Relaxed structures: Sn2Si7C

One point defect at a time was put into Sn2Si7C: C-on-Si antisite (site 5 of 7); Sn vacancy (next to 3 C and 1 Si). The perfect cell has 40 atoms. Its lattice was held, and the atoms relaxed.

A neutral C-on-Si antisite (site 5 of 7) in Sn2Si7C (R3m), 40-atom cell, relaxed in r2SCAN:
{"group": "R3m", "cell": {"a": 7.733, "c": 47.818}, "sites": [["C", "3a", 0, 0, 0.0016], ["C", "3a", 0, 0, 0.7513], ["C", "9b", 0.0015, 0.5007, 0.7539], ["Si", "3a", 0, 0, 0.1451], ["Si", "3a", 0, 0, 0.1947], ["Si", "3a", 0, 0, 0.3509], ["Si", "3a", 0, 0, 0.6034], ["Si", "3a", 0, 0, 0.7915], ["Si", "3a", 0, 0, 0.96], ["Si", "9b", 0.0005, 0.5002, 0.9531], ["Si", "9b", 0.0012, 0.5006, 0.7936], ["Si", "9b", 0.0081, 0.504, 0.6056], ["Si", "9b", 0.1676, 0.3352, 0.3357], ["Si", "9b", 0.1678, 0.3355, 0.4768], ["Si", "9b", 0.1681, 0.3362, 0.5258], ["Si", "9b", 0.1862, 0.3724, 0.6824], ["Sn", "3a", 0, 0, 0.4059], ["Sn", "3a", 0, 0, 0.5488], ["Sn", "9b", 0.0052, 0.5026, 0.5507], ["Sn", "9b", 0.1701, 0.3401, 0.7379]]}

A neutral C-on-Si antisite (site 5 of 7) in Sn2Si7C (R3m), 40-atom cell, relaxed in PBEsol:
{"group": "R3m", "cell": {"a": 7.693, "c": 47.755}, "sites": [["C", "3a", 0, 0, 0.0019], ["C", "3a", 0, 0, 0.7509], ["C", "9b", 0.0015, 0.5008, 0.7537], ["Si", "3a", 0, 0, 0.1451], ["Si", "3a", 0, 0, 0.1947], ["Si", "3a", 0, 0, 0.3508], ["Si", "3a", 0, 0, 0.6035], ["Si", "3a", 0, 0, 0.7911], ["Si", "3a", 0, 0, 0.9605], ["Si", "9b", 0.0003, 0.5002, 0.9534], ["Si", "9b", 0.0014, 0.5007, 0.7934], ["Si", "9b", 0.009, 0.5045, 0.6059], ["Si", "9b", 0.168, 0.3359, 0.4765], ["Si", "9b", 0.1684, 0.3367, 0.5256], ["Si", "9b", 0.1684, 0.3368, 0.3359], ["Si", "9b", 0.1871, 0.3743, 0.6824], ["Sn", "3a", 0, 0, 0.4058], ["Sn", "3a", 0, 0, 0.5489], ["Sn", "9b", 0.0059, 0.5029, 0.5512], ["Sn", "9b", 0.1701, 0.3401, 0.7377]]}

A neutral Sn vacancy (next to 3 C and 1 Si) in Sn2Si7C (R3m), 40-atom cell, relaxed in r2SCAN:
{"group": "R3m", "cell": {"a": 7.733, "c": 47.818}, "sites": [["C", "3a", 0, 0, 0.2531], ["C", "9b", 0.0512, 0.5256, 0.2548], ["Si", "3a", 0, 0, 0.1037], ["Si", "3a", 0, 0, 0.2924], ["Si", "3a", 0, 0, 0.4534], ["Si", "3a", 0, 0, 0.5026], ["Si", "3a", 0, 0, 0.646], ["Si", "3a", 0, 0, 0.6943], ["Si", "3a", 0, 0, 0.8552], ["Si", "9b", 0.0005, 0.5003, 0.6918], ["Si", "9b", 0.0007, 0.5003, 0.4532], ["Si", "9b", 0.001, 0.5005, 0.1038], ["Si", "9b", 0.0023, 0.5012, 0.851], ["Si", "9b", 0.0032, 0.5016, 0.2924], ["Si", "9b", 0.0078, 0.5039, 0.5029], ["Si", "9b", 0.1674, 0.3347, 0.9763], ["Sn", "3a", 0, 0, 0.0492], ["Sn", "9b", 0.0047, 0.5023, 0.0496], ["Sn", "9b", 0.1681, 0.3361, 0.2386]]}

A neutral Sn vacancy (next to 3 C and 1 Si) in Sn2Si7C (R3m), 40-atom cell, relaxed in PBEsol:
{"group": "R3m", "cell": {"a": 7.693, "c": 47.755}, "sites": [["C", "3a", 0, 0, 0.2527], ["C", "9b", 0.0503, 0.5251, 0.2544], ["Si", "3a", 0, 0, 0.1042], ["Si", "3a", 0, 0, 0.2921], ["Si", "3a", 0, 0, 0.4537], ["Si", "3a", 0, 0, 0.5029], ["Si", "3a", 0, 0, 0.6456], ["Si", "3a", 0, 0, 0.694], ["Si", "3a", 0, 0, 0.8573], ["Si", "9b", 0.001, 0.5005, 0.6916], ["Si", "9b", 0.0012, 0.5006, 0.104], ["Si", "9b", 0.0014, 0.5007, 0.4536], ["Si", "9b", 0.0032, 0.5016, 0.292], ["Si", "9b", 0.0037, 0.5018, 0.8508], ["Si", "9b", 0.0115, 0.5058, 0.5031], ["Si", "9b", 0.1672, 0.3345, 0.976], ["Sn", "3a", 0, 0, 0.0498], ["Sn", "9b", 0.005, 0.5025, 0.0499], ["Sn", "9b", 0.1678, 0.3355, 0.2384]]}
